Relaxed structures: MgSnN2

In MgSnN2, one Sn atom in 8 was replaced by V or Nb. All runs used one cell of 32 atoms, in which the atoms and the lattice relaxed.

MgSnN2 (Pna21), relaxed in r2SCAN (our DFT code):
{"group": "Pna2_1", "cell": {"a": 5.913, "b": 6.878, "c": 5.477}, "sites": [["Mg", "4a", 0.0831, 0.1246, 0.0002], ["N", "4a", 0.0788, 0.6221, 0.3821], ["N", "4a", 0.0852, 0.1276, 0.3845], ["Sn", "4a", 0.0834, 0.6257, 0.003]]}

MgSnN2 (Pna21), relaxed in SOGGA11 (VASP):
{"group": "Pna2_1", "cell": {"a": 5.913, "b": 6.892, "c": 5.447}, "sites": [["Mg", "4a", 0.0839, 0.1243, 0.9991], ["N", "4a", 0.0773, 0.6215, 0.3825], ["N", "4a", 0.0857, 0.1282, 0.386], ["Sn", "4a", 0.083, 0.6261, 0.0022]]}

V substituting for Sn in MgSnN2 (Pna21), 1 in 8, spin-polarized, relaxed in r2SCAN (our DFT code):
32
Lattice="-5.885 0.0026 -5.4389 5.8841 -0.0022 -5.4379 0.0023 -6.8433 -5.4382" pbc="T T T"
N 0.498 -5.987 -14.215
Sn -0.479 -4.264 -13.627
N -3.395 -6.031 -11.503
N 2.492 -5.99 -11.507
N -0.479 -4.262 -11.545
Mg 0.492 -6.007 -10.88
Mg -2.475 -4.277 -10.874
Mg 3.449 -4.244 -10.871
Sn 0.484 -2.564 -10.875
N 0.501 -5.955 -8.777
N -2.425 -4.291 -8.779
N 3.431 -4.272 -8.773
N 0.471 -2.575 -8.815
N -2.453 -0.832 -8.787
Mg -3.445 -2.564 -8.215
Sn -3.424 -5.981 -8.142
Sn 2.461 -5.984 -8.137
Sn -0.476 -4.255 -8.109
Mg 2.421 -2.571 -8.106
Mg -0.47 -0.873 -8.122
N -3.458 -2.558 -6.115
N 5.367 -0.876 -6.099
N -0.387 -4.117 -6.02
N 2.303 -2.558 -5.97
N -0.44 -1.012 -5.992
Mg 0.49 -5.973 -5.437
V 0.497 -2.549 -5.416
Sn -2.441 -0.902 -5.416
Sn 3.414 -0.869 -5.422
N 0.464 -2.579 -3.525
N -2.487 -0.857 -3.34
Mg -0.48 -0.858 -2.768

V substituting for Sn in MgSnN2 (Pna21), 1 in 8, spin-polarized, relaxed in PBEsol (our DFT code):
32
Lattice="-5.8827 0.0025 -5.4415 5.8833 0.0011 -5.4422 0.0011 -6.8475 -5.4396" pbc="T T T"
N 0.494 -5.994 -14.223
Sn -0.48 -4.27 -13.628
N -3.393 -6.029 -11.509
N 2.495 -5.985 -11.511
N -0.483 -4.264 -11.545
Mg 0.496 -6.009 -10.884
Mg -2.479 -4.274 -10.879
Mg 3.451 -4.238 -10.876
Sn 0.486 -2.564 -10.88
N 0.498 -5.96 -8.782
N -2.428 -4.289 -8.784
N 3.429 -4.268 -8.777
N 0.471 -2.574 -8.819
N -2.45 -0.834 -8.79
Mg -3.446 -2.564 -8.222
Sn -3.422 -5.984 -8.146
Sn 2.461 -5.985 -8.142
Sn -0.476 -4.255 -8.117
Mg 2.417 -2.568 -8.109
Mg -0.468 -0.876 -8.123
N -3.455 -2.561 -6.126
N 5.368 -0.875 -6.111
N -0.368 -4.098 -6.011
N 2.277 -2.551 -5.969
N -0.417 -1.03 -5.986
Mg 0.49 -5.98 -5.438
V 0.494 -2.555 -5.412
Sn -2.439 -0.901 -5.421
Sn 3.415 -0.863 -5.425
N 0.457 -2.585 -3.553
N -2.487 -0.861 -3.342
Mg -0.482 -0.859 -2.773

V substituting for Sn in MgSnN2 (Pna21), 1 in 8, spin-polarized, relaxed in SOGGA11 (VASP):
32
Lattice="-5.8902 0.0028 -5.4097 5.8894 -0.0002 -5.4088 0.0013 -6.8614 -5.4076" pbc="T T T"
N 0.5 -6 -14.131
Sn -0.481 -4.282 -13.557
N -0.472 -4.268 -11.48
N -3.391 -6.047 -11.437
N 2.502 -6.008 -11.441
Mg 0.496 -6.02 -10.826
Mg -2.47 -4.284 -10.822
Mg 3.453 -4.252 -10.82
Sn 0.483 -2.568 -10.821
N 0.463 -2.583 -8.766
N 0.504 -5.964 -8.718
N -2.424 -4.303 -8.721
N 3.436 -4.283 -8.717
N -2.46 -0.828 -8.737
Mg -3.452 -2.57 -8.179
Sn -3.425 -5.993 -8.103
Sn 2.466 -5.996 -8.097
Sn -0.474 -4.265 -8.07
Mg 2.418 -2.577 -8.066
Mg -0.473 -0.872 -8.081
N -3.464 -2.561 -6.079
N 5.369 -0.885 -6.065
N -0.375 -4.121 -5.976
N 2.298 -2.557 -5.924
N -0.439 -1.02 -5.944
Mg 0.49 -5.999 -5.415
V 0.493 -2.555 -5.383
Sn -2.45 -0.905 -5.393
Sn 3.418 -0.869 -5.398
N 0.452 -2.592 -3.509
N -2.499 -0.856 -3.321
Mg -0.486 -0.855 -2.762

Nb substituting for Sn in MgSnN2 (Pna21), 1 in 8, relaxed in r2SCAN (our DFT code):
32
Lattice="-5.933 -0.0014 -5.4811 5.9319 0.0021 -5.4799 -0.0027 -6.882 -5.4801" pbc="T T T"
N 0.497 -6.017 -14.331
Sn -0.504 -4.323 -13.687
N -3.435 -6.036 -11.6
N 2.498 -6.031 -11.599
N -0.48 -4.279 -11.607
Mg 0.502 -6.022 -10.957
Mg -2.478 -4.301 -10.954
Mg 3.444 -4.283 -10.956
Sn 0.495 -2.574 -10.938
N 0.502 -6.008 -8.851
N -2.466 -4.311 -8.852
N 3.468 -4.298 -8.851
N 0.476 -2.594 -8.854
N -2.484 -0.841 -8.852
Sn -3.461 -6.018 -8.203
Sn 2.473 -6.01 -8.202
Sn -0.498 -4.305 -8.229
Mg -3.453 -2.579 -8.235
Mg 2.465 -2.58 -8.213
Mg -0.489 -0.867 -8.213
N -0.422 -4.197 -6.101
N -3.479 -2.569 -6.14
N 2.363 -2.55 -6.063
N -0.463 -0.971 -6.06
N 5.426 -0.879 -6.137
Mg 0.499 -6.035 -5.476
Nb 0.492 -2.588 -5.471
Sn -2.493 -0.875 -5.457
Sn 3.472 -0.845 -5.451
N 0.464 -2.613 -3.515
N -2.493 -0.852 -3.376
Mg -0.497 -0.852 -2.758

Nb substituting for Sn in MgSnN2 (Pna21), 1 in 8, relaxed in PBEsol (our DFT code):
32
Lattice="-5.9296 -0.0018 -5.4774 5.9297 0.0033 -5.4775 -0.0029 -6.8852 -5.4765" pbc="T T T"
N 0.497 -6.021 -14.322
Sn -0.501 -4.325 -13.678
N -3.432 -6.036 -11.592
N 2.499 -6.032 -11.592
N -0.478 -4.281 -11.598
Mg 0.502 -6.028 -10.952
Mg 3.446 -4.282 -10.951
Mg -2.478 -4.3 -10.949
Sn 0.496 -2.574 -10.932
N 0.501 -6.012 -8.846
N -2.465 -4.31 -8.846
N 3.467 -4.296 -8.847
N 0.475 -2.594 -8.847
N -2.482 -0.842 -8.845
Sn -3.457 -6.021 -8.199
Sn 2.474 -6.011 -8.199
Sn -0.496 -4.307 -8.224
Mg -3.454 -2.579 -8.233
Mg 2.463 -2.58 -8.206
Mg -0.487 -0.867 -8.204
N -0.417 -4.196 -6.097
N -3.477 -2.571 -6.138
N 2.357 -2.547 -6.056
N -0.462 -0.976 -6.052
N 5.425 -0.879 -6.136
Mg 0.498 -6.037 -5.474
Nb 0.491 -2.59 -5.468
Sn -2.493 -0.875 -5.455
Sn 3.471 -0.844 -5.449
N 0.461 -2.616 -3.517
N -2.493 -0.854 -3.374
Mg -0.495 -0.855 -2.759

Nb substituting for Sn in MgSnN2 (Pna21), 1 in 8, relaxed in SOGGA11 (VASP):
32
Lattice="-5.9318 -0.0008 -5.4459 5.9319 0.0034 -5.4461 -0.0024 -6.8965 -5.4444" pbc="T T T"
N 0.504 -6.024 -14.232
Sn -0.497 -4.333 -13.603
N 2.507 -6.05 -11.523
N -3.423 -6.049 -11.524
N -0.468 -4.28 -11.53
Mg 0.506 -6.035 -10.893
Mg -2.471 -4.305 -10.891
Mg 3.446 -4.289 -10.895
Sn 0.494 -2.575 -10.868
N 0.508 -6.016 -8.783
N -2.46 -4.322 -8.784
N 3.475 -4.308 -8.787
N 0.468 -2.604 -8.79
N -2.492 -0.836 -8.792
Sn -3.455 -6.029 -8.156
Sn 2.479 -6.016 -8.156
Sn -0.494 -4.317 -8.18
Mg -3.457 -2.584 -8.189
Mg 2.463 -2.585 -8.168
Mg -0.492 -0.864 -8.166
N -0.416 -4.204 -6.061
N -3.484 -2.568 -6.092
N 5.422 -0.889 -6.092
N 2.357 -2.545 -6.012
N -0.472 -0.978 -6.008
Mg 0.501 -6.053 -5.45
Nb 0.486 -2.591 -5.443
Sn -2.497 -0.876 -5.429
Sn 3.471 -0.85 -5.422
N 0.453 -2.627 -3.498
N -2.5 -0.849 -3.354
Mg -0.499 -0.853 -2.748
